Relaxed structures from a DFT study of interstitial Mo in BN (F-43m)

They can include metastable forms and reference structures, such as a clean host or a free molecule. Learned potentials proposed many of the starting structures, and made any amorphous part.

A periodic cell (B64MoN64, charge +2), relaxed in r2SCAN with forces of up to 0.15 eV/Å left:
129
Lattice="-7.2194 0 7.2194 0 7.2194 7.2194 -7.2194 7.2194 0" pbc="T T T"
B -1.772 1.751 0.036
B -5.42 5.419 0.042
B -3.532 3.529 0.11
B -5.413 3.605 1.815
B -1.817 3.584 1.804
B -7.22 5.413 1.807
B -3.615 5.411 1.814
B -5.421 7.215 1.809
B -7.223 8.995 1.804
N -2.712 2.692 2.708
N -4.515 4.509 2.704
N -6.318 6.313 2.707
N -8.126 8.103 2.709
B -0.083 3.592 3.543
B -3.607 0.051 3.59
B -1.808 1.799 3.607
B -7.212 3.605 3.613
B -3.615 3.603 3.608
B -8.984 5.418 3.609
B -5.417 5.411 3.61
B -1.837 5.422 3.589
B -7.218 7.216 3.606
B -3.616 7.212 3.612
B -5.427 8.992 3.599
N -4.52 2.705 4.505
N -6.321 4.508 4.509
N -2.716 4.514 4.499
N -8.118 6.319 4.511
N -4.516 6.316 4.508
N -9.923 8.134 4.509
N -6.316 8.125 4.508
N -8.132 9.93 4.495
B -5.438 0.05 5.419
B -3.615 1.816 5.412
B -5.419 3.603 5.411
B -1.815 3.616 5.401
B -7.212 5.411 5.412
B -3.616 5.41 5.411
B -9.01 7.242 5.399
B -5.414 7.212 5.41
B -1.806 7.204 5.419
B -7.228 9.03 5.39
B -8.917 3.529 5.493
B -3.541 8.923 5.484
B -10.497 5.241 5.746
B -5.243 10.579 5.683
N -6.317 2.691 6.312
N -8.096 4.493 6.338
N -4.526 4.514 6.308
N -6.33 6.327 6.299
N -2.71 6.307 6.314
N -11.736 8.134 6.322
N -8.127 8.145 6.297
N -4.501 8.096 6.334
N -9.937 9.94 6.307
N -6.329 9.913 6.337
N -8.123 11.738 6.289
N -9.878 6.351 6.365
B -5.421 1.799 7.219
B -7.223 3.584 7.21
B -3.625 3.616 7.211
B -5.437 5.422 7.189
B -1.813 5.412 7.215
B -10.847 7.242 7.236
B -7.233 7.243 7.187
B -3.607 7.204 7.22
B -9.04 9.048 7.206
B -5.404 8.996 7.247
B -7.232 10.855 7.216
B -7.215 14.413 7.22
B -8.989 5.402 7.256
N -8.115 2.679 8.129
N -9.905 4.493 8.147
N -6.381 4.508 8.057
N -11.733 6.319 8.125
N -8.161 6.346 8.083
N -4.538 6.352 8.08
N -13.536 8.102 8.118
N -9.946 8.144 8.116
N -2.702 8.091 8.137
N -6.338 8.157 8.087
N -11.749 9.93 8.112
N -4.498 9.895 8.149
N -8.136 9.952 8.107
N -9.954 11.737 8.122
N -6.316 11.73 8.122
N -8.123 13.518 8.122
B -5.485 3.592 8.944
B -7.329 5.425 8.917
B -3.67 5.447 8.973
B -9.058 7.243 9.013
B -5.44 7.279 8.96
B -10.855 9.029 9.017
B -3.604 9.001 9.039
B -7.238 9.056 9.008
B -9.029 10.854 9.013
B -9.027 14.413 9.033
N -11.994 11.889 9.691
N -6.474 6.484 9.771
N -8.186 4.508 9.864
N -9.944 6.327 9.913
N -11.735 8.126 9.928
N -4.531 8.133 9.903
N -8.156 8.157 9.905
N -13.544 9.917 9.919
N -9.906 9.911 9.916
N -6.326 9.932 9.918
N -8.122 11.729 9.928
N -9.957 13.505 9.945
B -5.904 5.391 10.343
B -7.286 7.279 10.806
B -8.999 8.995 10.84
B -5.426 9.033 10.82
B -10.564 10.582 10.999
N -13.772 11.888 11.47
Mo -11.819 11.908 11.642
N -8.164 6.352 11.707
N -9.91 8.096 11.742
N -6.342 8.133 11.713
N -8.095 9.895 11.744
N -11.774 13.762 11.694
N -11.645 9.799 11.817
N -9.756 11.665 11.834
B -7.272 5.447 12.576
B -7.208 9.002 12.642
N -8.108 8.091 13.542
N -13.519 13.505 13.506
N -9.877 9.869 13.585
N -11.627 11.663 13.706

A periodic cell (B64MoN64, charge -4), relaxed in r2SCAN with forces of up to 0.25 eV/Å left:
129
Lattice="-7.2194 0 7.2194 0 7.2194 7.2194 -7.2194 7.2194 0" pbc="T T T"
B -3.533 3.594 0.073
B -9.01 7.212 1.8
N -2.703 2.708 2.7
N -4.509 4.518 2.701
N -6.312 6.304 2.697
N -8.111 8.118 2.695
B -3.6 0.049 3.574
B -1.813 1.794 3.606
B -7.224 3.607 3.615
B -3.612 3.618 3.596
B -0.051 3.583 3.602
B -5.412 5.417 3.6
B -7.204 7.212 3.604
B -5.423 8.956 3.594
B -9.003 5.444 3.664
N -4.514 2.712 4.501
N -6.311 4.52 4.512
N -2.716 4.513 4.502
N -4.514 6.315 4.507
N -8.082 6.355 4.514
N -9.921 8.134 4.501
N -6.339 8.089 4.499
N -8.168 9.887 4.499
B -7.21 1.809 5.4
B -3.618 1.796 5.412
B -8.983 3.6 5.432
B -5.416 3.611 5.411
B -1.831 3.605 5.418
B -7.209 5.424 5.428
B -3.611 5.422 5.409
B -0.079 5.429 5.38
B -5.415 7.224 5.413
B -9 7.252 5.427
B -7.239 8.993 5.408
B -3.608 8.966 5.423
B -10.513 5.371 5.743
B -5.995 11.083 5.738
N -6.306 2.706 6.312
N -4.515 4.519 6.308
N -6.311 6.326 6.313
N -2.711 6.318 6.316
N -11.734 8.117 6.298
N -8.123 8.128 6.316
N -4.521 8.104 6.341
N -9.946 9.924 6.31
N -8.208 11.74 6.333
N -8.067 4.524 6.368
N -9.838 6.438 6.4
N -6.416 9.829 6.358
B -5.65 12.233 6.843
B -9.002 1.796 7.22
B -5.41 1.796 7.206
B -7.203 3.617 7.225
B -3.619 3.611 7.221
B -5.414 5.431 7.214
B -1.829 5.409 7.22
B -7.216 7.234 7.22
B -3.614 7.233 7.207
B -9.034 9.03 7.233
B -5.422 9.03 7.204
B -7.264 10.816 7.246
B -8.964 5.431 7.275
B -10.828 7.228 7.274
N -8.097 2.698 8.126
N -6.331 4.519 8.096
N -8.103 6.329 8.122
N -4.504 6.362 8.074
N -13.519 8.108 8.105
N -9.914 8.141 8.109
N -6.315 8.147 8.095
N -2.693 8.12 8.118
N -11.746 9.928 8.097
N -8.158 9.926 8.13
N -4.508 9.932 8.119
N -9.932 11.747 8.101
N -6.355 11.693 8.15
N -8.112 13.529 8.11
N -9.851 4.511 8.187
N -11.64 6.388 8.19
B -8.996 3.619 9.04
B -5.412 3.655 9.001
B -7.231 5.426 9.009
B -3.6 5.433 8.978
B -10.819 5.459 9.012
B -12.577 7.184 8.993
B -9.001 7.259 9.046
B -5.427 7.274 8.969
B -14.41 9.018 9.015
B -10.827 9.008 8.986
B -7.254 9.016 9.037
B -3.612 9.043 9.002
B -9.056 10.82 9.023
B -5.425 10.84 9.016
B -7.212 12.619 9.023
N -11.816 11.901 9.703
N -9.93 9.88 9.768
N -8.124 4.51 9.917
N -9.903 6.324 9.94
N -6.389 6.383 9.851
N -11.738 8.094 9.901
N -8.076 8.091 9.866
N -4.507 8.175 9.877
N -13.53 9.927 9.919
N -6.323 9.937 9.922
N -8.14 11.731 9.944
N -9.91 13.55 9.92
B -5.315 5.702 10.519
B -9.023 5.432 10.818
B -10.807 7.22 10.827
B -7.265 7.265 10.787
B -5.43 9.039 10.81
B -10.553 10.217 11.042
B -9.272 9.292 11.11
N -11.801 13.723 11.543
N -8.154 6.337 11.709
N -6.337 8.152 11.71
N -11.707 9.607 11.67
Mo -11.73 11.637 11.73
N -9.921 8.044 11.783
N -8.062 9.956 11.774
N -13.824 11.648 11.775
N -9.699 11.905 11.942
B -9.02 7.208 12.62
B -5.426 7.226 12.573
N -8.102 8.111 13.534
N -13.553 13.533 13.461
N -9.891 9.902 13.58
N -11.42 11.826 13.772
B -14.4 14.415 14.416

A periodic cell (B64MoN64, charge -1, net moment 1 μB), relaxed in r2SCAN with forces of up to 0.29 eV/Å left:
129
Lattice="-7.2194 0 7.2194 0 7.2194 7.2194 -7.2194 7.2194 0" pbc="T T T"
B -1.778 1.785 0.018
B -5.395 5.403 0.014
B -3.561 3.571 0.069
B -3.608 1.818 1.791
B -5.415 3.613 1.803
B -1.79 3.607 1.822
B -7.211 5.414 1.811
B -9.007 7.217 1.806
N -2.706 2.706 2.704
N -4.508 4.512 2.704
N -6.31 6.317 2.707
N -8.11 8.12 2.707
B -3.597 0.056 3.57
B -1.817 1.793 3.609
B -7.211 3.607 3.609
B -3.607 3.61 3.605
B -0.073 3.584 3.603
B -9 5.408 3.614
B -5.41 5.416 3.607
B -7.21 7.22 3.607
N -4.514 2.709 4.504
N -6.313 4.512 4.509
N -2.714 4.513 4.508
N -8.114 6.318 4.512
N -4.509 6.318 4.508
N -9.926 8.127 4.503
N -6.315 8.115 4.507
N -8.172 9.886 4.507
B -7.205 1.797 5.416
B -3.613 1.8 5.41
B -5.411 3.609 5.415
B -1.831 3.605 5.423
B -7.211 5.414 5.417
B -3.608 5.419 5.414
B -0.081 5.428 5.431
B -9.02 7.231 5.406
B -5.413 7.225 5.411
B -1.794 7.209 5.416
B -7.252 8.985 5.41
B -3.581 8.956 5.447
B -8.942 3.553 5.469
B -10.575 5.288 5.728
B -5.991 10.976 5.671
N -6.305 2.704 6.317
N -8.086 4.503 6.341
N -4.514 4.517 6.313
N -6.322 6.326 6.306
N -2.71 6.322 6.316
N -11.731 8.118 6.302
N -8.142 8.112 6.308
N -4.509 8.111 6.324
N -9.943 9.924 6.317
N -9.864 6.368 6.351
N -6.413 9.818 6.374
N -8.196 11.743 6.35
B -7.205 3.608 7.227
B -3.614 3.615 7.224
B -5.42 5.432 7.204
B -1.826 5.416 7.231
B -14.416 7.213 7.213
B -10.833 7.231 7.226
B -7.23 7.229 7.205
B -3.609 7.232 7.207
B -12.627 9.023 7.22
B -9.037 9.029 7.217
B -5.421 9.023 7.209
B -7.236 10.85 7.231
B -8.988 5.41 7.257
N -8.1 2.701 8.134
N -6.345 4.527 8.091
N -11.723 6.335 8.138
N -8.129 6.327 8.114
N -4.513 6.367 8.069
N -13.521 8.119 8.122
N -9.934 8.127 8.113
N -6.333 8.144 8.097
N -2.694 8.118 8.123
N -11.731 9.939 8.124
N -8.144 9.936 8.126
N -4.511 9.918 8.123
N -9.931 11.739 8.117
N -6.316 11.732 8.143
N -8.11 13.534 8.12
N -9.879 4.5 8.168
B -5.436 3.668 9.001
B -10.817 5.415 9.031
B -7.254 5.423 9.001
B -3.6 5.453 8.971
B -12.618 7.216 9.021
B -9.035 7.226 9.018
B -5.43 7.284 8.961
B -14.415 9.026 9.035
B -10.832 9.015 9.011
B -7.232 9.041 9.012
B -9.02 10.837 9.015
N -11.847 11.939 9.7
N -6.434 6.407 9.838
N -8.138 4.513 9.915
N -9.922 6.317 9.923
N -11.722 8.097 9.902
N -8.13 8.131 9.912
N -4.511 8.174 9.873
N -13.517 9.943 9.941
N -9.868 9.889 9.877
N -6.322 9.934 9.915
N -8.117 11.729 9.925
N -9.913 13.539 9.922
B -5.338 5.771 10.479
B -9.027 5.417 10.827
B -10.815 7.212 10.827
B -7.256 7.247 10.818
B -12.593 8.993 10.826
B -8.987 8.985 10.83
B -5.42 9.039 10.81
B -10.591 10.501 10.957
N -11.839 13.759 11.524
N -8.146 6.338 11.725
N -9.884 8.079 11.74
N -6.346 8.152 11.714
N -11.57 9.683 11.669
N -8.086 9.9 11.738
Mo -11.836 11.709 11.735
N -13.864 11.647 11.81
N -9.75 11.656 11.803
B -5.435 7.246 12.576
N -8.102 8.111 13.54
N -13.522 13.534 13.511
N -9.889 9.891 13.567
N -11.532 11.795 13.773

A periodic cell (B64MoN64, charge +2), relaxed in r2SCAN with forces of up to 0.14 eV/Å left:
129
Lattice="-7.2194 0 7.2194 0 7.2194 7.2194 -7.2194 7.2194 0" pbc="T T T"
B -1.798 1.754 0.065
B -3.621 1.799 1.823
B -5.402 3.63 1.792
B -1.815 3.61 1.802
B -7.169 5.466 1.757
B -9.003 7.235 1.801
N -2.713 2.71 2.701
N -4.505 4.526 2.695
N -6.29 6.349 2.686
N -8.11 8.139 2.695
B -7.121 3.696 3.525
B -8.945 5.542 3.517
B -3.609 0.024 3.6
B -5.411 1.822 3.602
B -1.802 1.817 3.601
B -3.609 3.62 3.603
B -5.402 5.43 3.593
B -1.816 5.42 3.611
B -7.201 7.248 3.591
B -5.469 9.011 3.601
B -3.648 7.182 3.652
N -4.515 2.719 4.501
N -6.293 4.546 4.485
N -2.713 4.519 4.51
N -4.551 6.291 4.522
N -8.093 6.362 4.482
N -9.927 8.134 4.499
N -6.334 8.11 4.517
N -8.122 9.934 4.505
B -8.768 3.903 5.22
B -5.414 0.017 5.408
B -7.191 1.808 5.414
B -3.61 1.819 5.403
B -5.411 3.62 5.4
B -1.802 3.621 5.405
B -3.621 5.399 5.423
B -10.837 5.471 5.406
B -7.193 5.456 5.39
B -9.024 7.243 5.399
B -5.48 7.166 5.428
B -7.233 9.028 5.413
B -5.467 10.839 5.432
B -1.799 7.158 5.47
B -3.626 8.575 5.868
N -6.324 2.719 6.3
N -8.109 4.549 6.314
N -4.526 4.51 6.315
N -9.928 6.333 6.3
N -6.356 6.298 6.324
N -11.731 8.137 6.301
N -8.132 8.128 6.31
N -9.926 9.94 6.305
N -6.336 9.923 6.33
N -8.11 11.744 6.301
N -2.709 6.272 6.363
N -4.685 7.975 6.466
B -7.196 0.015 7.208
B -5.414 1.814 7.205
B -7.228 3.599 7.215
B -3.609 3.621 7.198
B -12.612 5.429 7.2
B -9.052 5.425 7.219
B -5.441 5.396 7.22
B -10.831 7.235 7.206
B -7.255 7.217 7.224
B -9.023 9.041 7.198
B -7.201 10.851 7.194
B -9.003 12.641 7.207
B -3.626 7.129 7.312
B -5.481 9.015 7.277
B -3.648 10.789 7.259
N -8.13 2.707 8.115
N -9.936 4.501 8.107
N -6.342 4.507 8.114
N -11.717 6.333 8.106
N -8.151 6.318 8.121
N -4.545 6.293 8.146
N -13.522 8.14 8.11
N -9.928 8.138 8.106
N -6.357 8.115 8.143
N -11.736 9.941 8.104
N -4.551 9.918 8.149
N -8.094 9.957 8.077
N -9.91 11.769 8.079
N -6.29 11.754 8.091
N -8.098 13.561 8.098
N -2.709 8.076 8.168
B -8.945 10.924 8.9
B -7.216 1.816 9.014
B -5.437 3.607 8.999
B -10.83 5.424 9.018
B -7.246 5.414 9.027
B -3.601 5.466 8.975
B -12.612 7.241 9.013
B -9.052 7.222 9.015
B -5.441 7.221 9.046
B -10.835 9.036 8.97
B -7.193 9.05 8.985
N -9.857 10.045 9.738
N -8.138 4.517 9.922
N -9.935 6.333 9.937
N -6.342 6.325 9.932
N -8.108 8.127 9.889
N -4.527 8.125 9.929
N -11.705 8.155 9.941
N -13.548 9.939 9.911
N -6.293 9.954 9.893
N -11.761 11.792 9.866
N -8.066 11.8 9.859
N -9.911 13.579 9.889
B -8.772 9.217 10.539
B -10.647 11.174 10.484
B -7.232 3.62 10.822
B -5.437 5.443 10.834
B -7.228 7.225 10.842
N -7.995 10.033 11.624
N -9.854 11.919 11.612
N -8.131 6.324 11.733
N -6.324 8.139 11.72
N -13.548 11.749 11.72
N -11.735 13.555 11.716
N -11.957 9.88 11.783
Mo -10.095 9.855 11.803
N -10.094 7.908 11.971
B -7.217 5.428 12.626
N -8.121 8.133 13.526
N -11.705 11.718 13.504
N -13.522 13.55 13.519
N -10.094 9.688 13.752

A periodic cell (B140MoN140, charge +4), relaxed in r2SCAN with forces of up to 0.20 eV/Å left:
281
Lattice="0 -10.829 -7.2194 10.829 7.2194 0 7.2194 0 10.829" pbc="T T T"
N 0.899 -9.934 -6.312
N 2.709 -8.139 -6.308
N 9.923 -4.516 -6.313
B 3.616 -9.045 -5.404
B 1.809 -7.277 -5.382
B 5.435 -7.253 -5.391
B 7.237 -5.436 -5.395
B 9.027 -3.619 -5.41
B 10.825 -1.823 -5.41
B 3.646 -5.526 -5.305
N 2.71 -9.935 -4.508
N 0.901 -8.138 -4.503
N 4.517 -8.136 -4.502
N 2.71 -6.366 -4.465
N 6.321 -6.328 -4.504
N 4.514 -4.523 -4.492
N 8.123 -4.519 -4.508
N 6.347 -2.705 -4.474
N 9.924 -2.714 -4.511
B 1.809 -9.042 -3.602
B 3.622 -7.258 -3.576
B 7.228 -7.231 -3.603
B 1.812 -5.445 -3.558
B 5.436 -5.44 -3.581
B 9.031 -5.425 -3.609
B 3.626 -3.619 -3.561
B 7.245 -3.619 -3.585
B 10.832 -3.618 -3.612
B 5.423 -1.792 -3.579
B 9.032 -1.807 -3.609
B 10.832 -0.008 -3.605
N 2.713 -8.138 -2.697
N 6.32 -8.128 -2.704
N 4.519 -6.329 -2.697
N 8.123 -6.325 -2.708
N 2.712 -4.517 -2.695
N 6.323 -4.52 -2.701
N 9.928 -4.518 -2.709
N 4.515 -2.707 -2.699
N 8.132 -2.708 -2.701
N 11.734 -2.714 -2.708
N 6.319 -0.896 -2.703
N 9.931 -0.901 -2.712
N 8.124 0.907 -2.714
N 11.733 0.896 -2.699
B 3.616 -9.032 -1.805
B 5.42 -7.231 -1.801
B 3.619 -5.424 -1.793
B 7.223 -5.428 -1.809
B 10.828 -5.423 -1.817
B 1.805 -3.607 -1.787
B 5.418 -3.615 -1.801
B 9.031 -3.613 -1.815
B 12.639 -3.613 -1.815
B 3.606 -1.802 -1.791
B 7.222 -1.802 -1.811
B 10.839 -1.802 -1.818
B 5.414 0.004 -1.798
B 9.029 0.011 -1.82
B 12.644 -0.006 -1.803
B 7.223 1.802 -1.806
B 10.83 1.814 -1.804
N 4.515 -8.127 -0.902
N 8.118 -8.127 -0.902
N 2.714 -6.318 -0.904
N 6.319 -6.324 -0.902
N 9.921 -6.326 -0.908
N 4.518 -4.515 -0.9
N 8.121 -4.518 -0.91
N 11.734 -4.518 -0.911
N 2.708 -2.706 -0.899
N 6.312 -2.709 -0.912
N 9.933 -2.703 -0.914
N 13.544 -2.711 -0.909
N 0.897 -0.902 -0.895
N 4.511 -0.903 -0.901
N 8.122 -0.89 -0.921
N 11.741 -0.897 -0.914
N 6.319 0.903 -0.903
N 9.931 0.921 -0.923
N 8.128 2.703 -0.904
N 11.734 2.712 -0.904
N 9.922 4.514 -0.896
B 9.028 -1.772 -0.053
B 5.411 -9.025 -0.002
B 3.616 -7.218 -0.01
B 7.207 -7.238 -0.015
B 5.408 -5.427 -0.013
B 9.013 -5.427 -0.03
B 12.637 -5.432 -0.033
B 3.609 -3.61 0
B 7.205 -3.612 -0.037
B 10.842 -3.606 -0.041
B 14.456 -3.607 -0.023
B 1.803 -1.805 0.007
B 5.41 -1.805 -0.006
B 12.655 -1.79 -0.03
B 3.608 -0.006 0.006
B 7.221 0.008 -0.011
B 10.841 0.04 -0.042
B 5.42 1.791 0.006
B 9.032 1.814 -0.009
B 12.642 1.814 -0.006
B 7.242 3.582 0.008
B 10.831 3.614 0.004
B 9.026 5.411 0.009
B 10.824 7.213 0.007
N 8.092 -2.688 0.846
N 9.931 -0.838 0.835
N 6.313 -8.128 0.901
N 11.727 -6.366 0.859
N 4.515 -6.319 0.898
N 8.119 -6.323 0.904
N 2.712 -4.509 0.898
N 6.327 -4.517 0.905
N 9.927 -4.51 0.882
N 13.563 -4.523 0.868
N 4.516 -2.71 0.899
N 11.742 -2.701 0.877
N 15.337 -2.709 0.903
N 2.709 -0.906 0.905
N 6.314 -0.899 0.895
N 13.541 -0.898 0.894
N 4.514 0.896 0.906
N 8.121 0.916 0.89
N 11.741 0.915 0.89
N 6.321 2.698 0.908
N 9.93 2.71 0.899
N 8.122 4.507 0.907
N 11.733 4.512 0.904
B 9.017 -3.535 1.648
B 7.157 -5.49 1.737
B 10.817 -5.505 1.713
B 12.708 -3.6 1.704
B 10.848 -1.694 1.689
B 7.206 -9.04 1.804
B 9.004 -7.27 1.783
B 5.403 -7.233 1.789
B 3.61 -5.409 1.794
B 5.395 -3.615 1.79
B 16.238 -3.61 1.81
B 3.607 -1.807 1.805
B 7.203 -1.781 1.778
B 14.448 -1.791 1.785
B 1.805 -0.009 1.809
B 5.412 0.001 1.805
B 9.027 0.049 1.769
B 12.654 0.03 1.781
B 7.223 1.805 1.807
B 10.838 1.819 1.795
B 9.032 3.606 1.809
B 12.636 3.613 1.802
B 10.831 5.41 1.807
N 11.863 -4.725 2.518
N 9.824 -2.485 2.48
N 6.308 -9.933 2.71
N 8.111 -8.14 2.706
N 9.927 -6.363 2.7
N 6.32 -6.321 2.705
N 4.514 -4.511 2.702
N 8.181 -4.466 2.745
N 15.332 -4.515 2.711
N 6.308 -2.7 2.697
N 13.519 -2.715 2.713
N 4.516 -0.905 2.709
N 8.093 -0.851 2.685
N 11.741 -0.88 2.694
N 15.339 -0.904 2.704
N 6.313 0.905 2.709
N 9.931 0.911 2.698
N 13.544 0.912 2.699
N 8.125 2.703 2.708
N 11.736 2.709 2.704
N 9.929 4.508 2.708
N 13.539 4.511 2.706
N 11.732 6.312 2.708
B 9.017 -1.652 3.531
B 9.019 -9.047 3.616
B 7.19 -7.271 3.605
B 10.844 -7.272 3.622
B 8.989 -5.659 3.611
B 12.707 -5.512 3.626
B 5.396 -5.42 3.6
B 7.077 -3.601 3.6
Mo 10.984 -3.56 3.557
B 14.448 -3.615 3.614
B 5.394 -1.795 3.613
B 16.237 -1.817 3.608
B 12.71 -1.704 3.596
B 3.609 -0.005 3.611
B 7.205 0.031 3.609
B 10.842 0.038 3.598
B 14.457 0.025 3.601
B 5.418 1.798 3.616
B 9.026 1.813 3.607
B 12.638 1.816 3.602
B 10.831 3.609 3.606
B 14.432 3.612 3.605
B 12.633 5.411 3.607
B 8.98 -3.826 3.822
N 8.093 -6.376 4.526
N 11.733 -6.34 4.524
N 6.309 -4.512 4.512
N 13.523 -4.514 4.512
N 4.512 -2.706 4.511
N 8.184 -2.748 4.464
N 15.333 -2.713 4.513
N 6.327 -0.91 4.514
N 9.927 -0.885 4.504
N 13.566 -0.867 4.518
N 17.133 -0.917 4.511
N 4.517 0.894 4.514
N 8.119 0.906 4.513
N 11.735 0.907 4.507
N 15.35 0.91 4.508
N 9.926 2.704 4.51
N 13.539 2.707 4.507
N 11.732 4.507 4.51
N 13.538 6.313 4.511
N 9.836 -4.681 4.674
N 11.866 -2.517 4.723
B 7.197 -5.431 5.431
B 5.391 -3.6 5.424
B 14.462 -1.799 5.425
B 5.407 0.008 5.421
B 9.01 0.025 5.421
B 12.64 0.033 5.426
B 16.242 -0.004 5.414
B 7.215 1.806 5.417
B 10.825 1.806 5.408
B 14.438 1.813 5.412
B 9.021 3.602 5.407
B 12.631 3.604 5.405
B 14.434 5.415 5.41
B 12.709 -3.626 5.51
B 7.154 -1.738 5.488
B 10.818 -1.712 5.501
B 8.986 -3.606 5.655
N 6.32 -2.704 6.319
N 8.117 -0.905 6.32
N 15.346 -0.9 6.318
N 6.314 0.9 6.32
N 9.918 0.902 6.318
N 13.541 0.91 6.318
N 17.146 0.903 6.316
N 11.728 2.693 6.305
N 15.343 2.713 6.316
N 13.538 4.505 6.309
N 15.346 6.315 6.312
N 8.095 -4.524 6.372
N 9.928 -2.699 6.358
N 11.728 -0.858 6.362
B 7.202 0.012 7.237
B 10.82 0.028 7.249
B 14.442 0.005 7.22
B 9.012 1.797 7.218
B 12.632 1.805 7.219
B 16.238 1.809 7.223
B 10.821 3.577 7.189
B 14.436 3.608 7.218
B 16.231 5.425 7.233
B 7.191 -3.6 7.267
B 9.004 -1.781 7.268
N 8.114 -2.701 8.137
N 6.309 -0.901 8.128
N 9.919 -0.895 8.136
N 8.113 0.897 8.125
N 11.728 0.911 8.133
N 9.917 2.693 8.117
N 13.538 2.701 8.118
N 17.138 2.714 8.128
N 15.342 4.51 8.121
B 7.209 -1.799 9.044
B 9.014 0.001 9.039
B 10.824 1.795 9.03
B 12.64 3.577 9.015
B 16.241 3.611 9.034
B 14.458 5.404 9.021
N 9.923 0.898 9.933
N 11.733 2.696 9.931
N 13.565 4.472 9.925
